Relaxed structures: MoSSe

In MoSSe, one Mo atom in 8 (next to 6 S) was replaced by Sc, Ta or Bi. All runs used one cell of 24 atoms, in which the atoms and the lattice relaxed.

MoSSe (P-6m2), relaxed in r2SCAN+D3(BJ) (VASP):
{"group": "P-6m2", "cell": {"a": 3.233, "c": 12.664}, "sites": [["Mo", "1b", 0, 0, 0.5], ["Mo", "1c", "1/3", "2/3", 0], ["S", "2h", "1/3", "2/3", 0.3789], ["Se", "2g", 0, 0, 0.1328]]}

Sc substituting for Mo (next to 6 S) in MoSSe (P-6m2), 1 in 8, spin-polarized, relaxed in r2SCAN+D3(BJ) (VASP):
{"group": "P-6m2", "cell": {"a": 6.596, "c": 12.44}, "sites": [["Mo", "1e", "2/3", "1/3", 0], ["Mo", "3j", 0.1667, 0.3334, 0], ["Mo", "3k", 0.0078, 0.5039, 0.5], ["S", "2i", "2/3", "1/3", 0.3805], ["S", "6n", 0.1738, 0.3476, 0.3763], ["Sc", "1b", 0, 0, 0.5], ["Se", "2g", 0, 0, 0.1332], ["Se", "6n", 0, 0.5, 0.1332]]}

Sc substituting for Mo (next to 6 S) in MoSSe (P-6m2), 1 in 8, spin-polarized, relaxed in rev-vdW-DF2 (VASP):
{"group": "P-6m2", "cell": {"a": 6.591, "c": 12.404}, "sites": [["Mo", "1e", "2/3", "1/3", 0], ["Mo", "3j", 0.1667, 0.3334, 0], ["Mo", "3k", 0.0065, 0.5032, 0.5], ["S", "2i", "2/3", "1/3", 0.3788], ["S", "6n", 0.1733, 0.3467, 0.3751], ["Sc", "1b", 0, 0, 0.5], ["Se", "2g", 0, 0, 0.1352], ["Se", "6n", 0.0001, 0.5001, 0.1352]]}

Ta substituting for Mo (next to 6 S) in MoSSe (P-6m2), 1 in 8, relaxed in r2SCAN+D3(BJ) (VASP):
{"group": "P-6m2", "cell": {"a": 6.521, "c": 12.514}, "sites": [["Mo", "1e", "2/3", "1/3", 0], ["Mo", "3j", 0.1667, 0.3334, 0], ["Mo", "3k", 0.0004, 0.5002, 0.5], ["S", "2i", "2/3", "1/3", 0.3794], ["S", "6n", 0.1686, 0.3373, 0.3776], ["Se", "2g", 0, 0, 0.1334], ["Se", "6n", 0, 0.5, 0.1335], ["Ta", "1b", 0, 0, 0.5]]}

Ta substituting for Mo (next to 6 S) in MoSSe (P-6m2), 1 in 8, relaxed in rev-vdW-DF2 (VASP):
{"group": "P-6m2", "cell": {"a": 6.52, "c": 12.515}, "sites": [["Mo", "1e", "2/3", "1/3", 0], ["Mo", "3j", 0.1667, 0.3334, 0], ["Mo", "3k", 0.0006, 0.5003, 0.5], ["S", "2i", "2/3", "1/3", 0.3783], ["S", "6n", 0.1688, 0.3375, 0.3765], ["Se", "2g", 0, 0, 0.135], ["Se", "6n", 0, 0.5, 0.1351], ["Ta", "1b", 0, 0, 0.5]]}

Bi substituting for Mo (next to 6 S) in MoSSe (P-6m2), 1 in 8, relaxed in r2SCAN+D3(BJ) (VASP):
{"group": "P-6m2", "cell": {"a": 6.691, "c": 12.452}, "sites": [["Bi", "1b", 0, 0, 0.5], ["Mo", "1e", "2/3", "1/3", 0], ["Mo", "3j", 0.1667, 0.3334, 0], ["Mo", "3k", 0.0104, 0.5052, 0.5], ["S", "2i", "2/3", "1/3", 0.3821], ["S", "6n", 0.1823, 0.3646, 0.3734], ["Se", "2g", 0, 0, 0.1319], ["Se", "6n", 0.5001, 0.0002, 0.1317]]}

Bi substituting for Mo (next to 6 S) in MoSSe (P-6m2), 1 in 8, relaxed in rev-vdW-DF2 (VASP):
{"group": "P-6m2", "cell": {"a": 6.695, "c": 12.425}, "sites": [["Bi", "1b", 0, 0, 0.5], ["Mo", "1e", "2/3", "1/3", 0], ["Mo", "3j", 0.1667, 0.3334, 0], ["Mo", "3k", 0.0098, 0.5049, 0.5], ["S", "2i", "2/3", "1/3", 0.3808], ["S", "6n", 0.1833, 0.3665, 0.3715], ["Se", "2g", 0, 0, 0.1338], ["Se", "6n", 0.5001, 0.0002, 0.1336]]}
